Relaxed structures: Cd2SSe

One point defect at a time was put into Cd2SSe: Se-on-S antisite; S-on-Se antisite. The perfect cell has 32 atoms. Its lattice was held, and the atoms relaxed.

Cd2SSe (Pmmn), relaxed in PBEsol:
{"group": "Pmmn", "origin": 2, "cell": {"a": 3.889, "b": 5.524, "c": 7.805}, "sites": [["Cd", "2a", 0.25, 0.25, 0.3836], ["Cd", "2a", 0.25, 0.25, 0.8634], ["S", "2b", 0.25, 0.75, 0.3791], ["Se", "2b", 0.25, 0.75, 0.8734]]}

A neutral Se-on-S antisite in Cd2SSe (Pmmn), 32-atom cell, relaxed in HSE06:
{"group": "Fmm2", "cell": {"a": 11.159, "b": 15.731, "c": 15.765}, "sites": [["Cd", "8b", 0.25, 0.25, 0.1822], ["Cd", "8b", 0.25, 0.25, 0.4418], ["Cd", "8c", 0, 0.1249, 0.3178], ["Cd", "8c", 0, 0.125, 0.5583], ["Cd", "8c", 0, 0.1274, 0.0603], ["Cd", "8c", 0, 0.1278, 0.8155], ["Cd", "8d", 0.2453, 0, 0.442], ["Cd", "8d", 0.25, 0, 0.6822], ["S", "4a", 0, 0, 0.4387], ["S", "8c", 0, 0.2493, 0.4402], ["S", "16e", 0.2489, 0.1255, 0.561], ["Se", "4a", 0, 0, 0.186], ["Se", "4a", 0, 0, 0.685], ["Se", "4a", 0, 0, 0.9383], ["Se", "8c", 0, 0.25, 0.6871], ["Se", "16e", 0.2491, 0.1253, 0.3133]]}

A neutral Se-on-S antisite in Cd2SSe (Pmmn), 32-atom cell, relaxed in PBEsol:
{"group": "Fmm2", "cell": {"a": 11.047, "b": 15.557, "c": 15.611}, "sites": [["Cd", "8b", 0.25, 0.25, 0.182], ["Cd", "8b", 0.25, 0.25, 0.4418], ["Cd", "8c", 0, 0.1249, 0.318], ["Cd", "8c", 0, 0.125, 0.5583], ["Cd", "8c", 0, 0.1274, 0.0603], ["Cd", "8c", 0, 0.1279, 0.8156], ["Cd", "8d", 0.2452, 0, 0.4421], ["Cd", "8d", 0.25, 0, 0.1819], ["S", "4a", 0, 0, 0.4389], ["S", "8c", 0, 0.2494, 0.4399], ["S", "16e", 0.2489, 0.1255, 0.561], ["Se", "4a", 0, 0, 0.1865], ["Se", "4a", 0, 0, 0.6856], ["Se", "4a", 0, 0, 0.9386], ["Se", "8c", 0, 0.25, 0.187], ["Se", "16e", 0.2492, 0.1253, 0.3131]]}

A neutral Se-on-S antisite in Cd2SSe (Pmmn), 32-atom cell, relaxed in r2SCAN:
{"group": "Fmm2", "cell": {"a": 11.157, "b": 15.734, "c": 15.763}, "sites": [["Cd", "8b", 0.25, 0.25, 0.1823], ["Cd", "8b", 0.25, 0.25, 0.4418], ["Cd", "8c", 0, 0.1249, 0.3177], ["Cd", "8c", 0, 0.125, 0.5583], ["Cd", "8c", 0, 0.1274, 0.0603], ["Cd", "8c", 0, 0.1278, 0.8154], ["Cd", "8d", 0.2453, 0, 0.442], ["Cd", "8d", 0.25, 0, 0.6823], ["S", "4a", 0, 0, 0.4388], ["S", "8c", 0, 0.2494, 0.44], ["S", "16e", 0.249, 0.1255, 0.561], ["Se", "4a", 0, 0, 0.1861], ["Se", "4a", 0, 0, 0.6851], ["Se", "4a", 0, 0, 0.9383], ["Se", "8c", 0, 0.2499, 0.687], ["Se", "16e", 0.2491, 0.1253, 0.3133]]}

A neutral S-on-Se antisite in Cd2SSe (Pmmn), 32-atom cell, relaxed in HSE06:
{"group": "Fmm2", "cell": {"a": 11.159, "b": 15.731, "c": 15.765}, "sites": [["Cd", "8b", 0.25, 0.25, 0.193], ["Cd", "8b", 0.25, 0.25, 0.433], ["Cd", "8c", 0, 0.1224, 0.0601], ["Cd", "8c", 0, 0.1229, 0.3146], ["Cd", "8c", 0, 0.1249, 0.557], ["Cd", "8c", 0, 0.1251, 0.8171], ["Cd", "8d", 0.245, 0, 0.1925], ["Cd", "8d", 0.25, 0, 0.933], ["S", "4a", 0, 0, 0.1919], ["S", "4a", 0, 0, 0.4372], ["S", "4a", 0, 0, 0.9389], ["S", "8c", 0, 0.25, 0.933], ["S", "16e", 0.2485, 0.1246, 0.3139], ["Se", "4a", 0, 0, 0.6921], ["Se", "8c", 0, 0.2493, 0.1859], ["Se", "16e", 0.2495, 0.1246, 0.0615]]}

A neutral S-on-Se antisite in Cd2SSe (Pmmn), 32-atom cell, relaxed in PBEsol:
{"group": "Fmm2", "cell": {"a": 11.047, "b": 15.557, "c": 15.611}, "sites": [["Cd", "8b", 0.25, 0.25, 0.1932], ["Cd", "8b", 0.25, 0.25, 0.4329], ["Cd", "8c", 0, 0.1224, 0.0599], ["Cd", "8c", 0, 0.1229, 0.3146], ["Cd", "8c", 0, 0.1249, 0.5568], ["Cd", "8c", 0, 0.1251, 0.8172], ["Cd", "8d", 0.2449, 0, 0.1927], ["Cd", "8d", 0.25, 0, 0.9329], ["S", "4a", 0, 0, 0.1911], ["S", "4a", 0, 0, 0.4365], ["S", "4a", 0, 0, 0.9379], ["S", "8c", 0, 0.2498, 0.434], ["S", "16e", 0.2489, 0.1246, 0.3139], ["Se", "4a", 0, 0, 0.6906], ["Se", "8c", 0, 0.2495, 0.1867], ["Se", "16e", 0.2492, 0.1247, 0.0617]]}

A neutral S-on-Se antisite in Cd2SSe (Pmmn), 32-atom cell, relaxed in r2SCAN:
{"group": "Fmm2", "cell": {"a": 11.157, "b": 15.734, "c": 15.763}, "sites": [["Cd", "8b", 0.25, 0.25, 0.1929], ["Cd", "8b", 0.25, 0.25, 0.4331], ["Cd", "8c", 0, 0.1225, 0.0599], ["Cd", "8c", 0, 0.1229, 0.3145], ["Cd", "8c", 0, 0.125, 0.557], ["Cd", "8c", 0, 0.125, 0.8169], ["Cd", "8d", 0.2451, 0, 0.1926], ["Cd", "8d", 0.25, 0, 0.9332], ["S", "4a", 0, 0, 0.1909], ["S", "4a", 0, 0, 0.4364], ["S", "4a", 0, 0, 0.938], ["S", "8c", 0, 0.2499, 0.9339], ["S", "16e", 0.2487, 0.1246, 0.314], ["Se", "4a", 0, 0, 0.6909], ["Se", "8c", 0, 0.2493, 0.1868], ["Se", "16e", 0.2495, 0.1247, 0.0617]]}
